Relaxed structures: BaIr2As2

Films of BaIr2As2 with (100) faces were cut to different thicknesses. Each has the bulk's composition, and bare surfaces. Indices refer to the conventional cell of the ordered crystal (I4/mmm). The in-plane lattice was held at the bulk's, and all atoms relaxed.

BaIr2As2 (I4/mmm), relaxed in PBEsol:
{"group": "I4/mmm", "cell": {"a": 4.043, "c": 12.748}, "sites": [["As", "4e", 0, 0, 0.3591], ["Ba", "2a", 0, 0, 0], ["Ir", "4d", 0, 0.5, 0.25]]}

The (100) surface of BaIr2As2 (I4/mmm), 4.0 Å film, relaxed in r2SCAN:
10
Lattice="12.9954 0 0 0 4.0679 0 0 0 15.0216" pbc="T T F"
As 3.347 2.034 5.799
As 9.648 2.034 5.799
Ir 3.857 0 6.871
Ir 9.138 0 6.871
Ba 6.498 2.034 7.285
Ba 0 0 7.737
Ir 2.64 2.034 8.151
Ir 10.355 2.034 8.151
As 3.151 0 9.223
As 9.845 0 9.223

The (100) surface of BaIr2As2 (I4/mmm), 4.0 Å film, relaxed in PBEsol:
10
Lattice="12.7482 0 0 0 4.0433 0 0 0 15.0216" pbc="T T F"
As 3.281 2.022 5.787
As 9.467 2.022 5.787
Ir 3.798 0 6.878
Ir 8.95 0 6.878
Ba 6.374 2.022 7.287
Ba 0 0 7.734
Ir 2.576 2.022 8.144
Ir 10.172 2.022 8.144
As 3.093 0 9.234
As 9.656 0 9.234

The (100) surface of BaIr2As2 (I4/mmm), 6.1 Å film, relaxed in r2SCAN:
15
Lattice="12.9954 0 0 0 4.0679 0 0 0 17.0433" pbc="T T F"
Ba 6.498 2.034 6.213
As 2.32 2.034 6.308
As 10.675 2.034 6.308
Ir 3.492 0 6.598
Ir 9.503 0 6.598
Ba 0 0 8.522
As 4.866 0 8.522
As 8.13 0 8.522
Ir 3.527 2.034 8.522
Ir 9.468 2.034 8.522
Ir 3.492 0 10.446
Ir 9.503 0 10.446
As 2.32 2.034 10.736
As 10.675 2.034 10.736
Ba 6.498 2.034 10.831

The (100) surface of BaIr2As2 (I4/mmm), 6.1 Å film, relaxed in PBEsol:
15
Lattice="12.7482 0 0 0 4.0433 0 0 0 17.0433" pbc="T T F"
Ba 6.374 2.022 6.213
As 2.231 2.022 6.326
As 10.518 2.022 6.326
Ir 3.427 0 6.606
Ir 9.321 0 6.606
Ba 0 0 8.522
As 4.817 0 8.522
As 7.931 0 8.522
Ir 3.455 2.022 8.522
Ir 9.294 2.022 8.522
Ir 3.427 0 10.438
Ir 9.321 0 10.438
As 2.231 2.022 10.717
As 10.518 2.022 10.717
Ba 6.374 2.022 10.83

The (100) surface of BaIr2As2 (I4/mmm), 8.1 Å film, relaxed in r2SCAN:
20
Lattice="12.9954 0 0 0 4.0679 0 0 0 19.0649" pbc="T T F"
As 2.722 2.034 6.164
Ba 6.498 2.034 6.242
As 10.274 2.034 6.164
Ir 3.798 0 6.719
Ir 9.197 0 6.719
Ba 0 0 7.649
Ir 3.502 2.034 8.564
Ir 9.493 2.034 8.564
As 4.806 0 8.909
As 8.189 0 8.909
As 1.692 2.034 10.156
As 11.304 2.034 10.156
Ir 2.996 0 10.5
Ir 10 0 10.5
Ba 6.498 2.034 11.416
Ir 2.7 2.034 12.346
Ir 10.296 2.034 12.346
Ba 0 0 12.823
As 3.776 0 12.9
As 9.22 0 12.9

The (100) surface of BaIr2As2 (I4/mmm), 8.1 Å film, relaxed in PBEsol:
20
Lattice="12.7482 0 0 0 4.0433 0 0 0 19.0649" pbc="T T F"
As 2.635 2.022 6.191
As 10.113 2.022 6.191
Ba 6.374 2.022 6.252
Ir 3.739 0 6.734
Ir 9.009 0 6.734
Ba 0 0 7.663
Ir 3.442 2.022 8.573
Ir 9.306 2.022 8.573
As 4.762 0 8.921
As 7.986 0 8.921
As 1.612 2.022 10.144
As 11.136 2.022 10.144
Ir 2.932 0 10.492
Ir 9.816 0 10.492
Ba 6.374 2.022 11.402
Ir 2.635 2.022 12.331
Ir 10.113 2.022 12.331
Ba 0 0 12.813
As 3.739 0 12.874
As 9.009 0 12.874
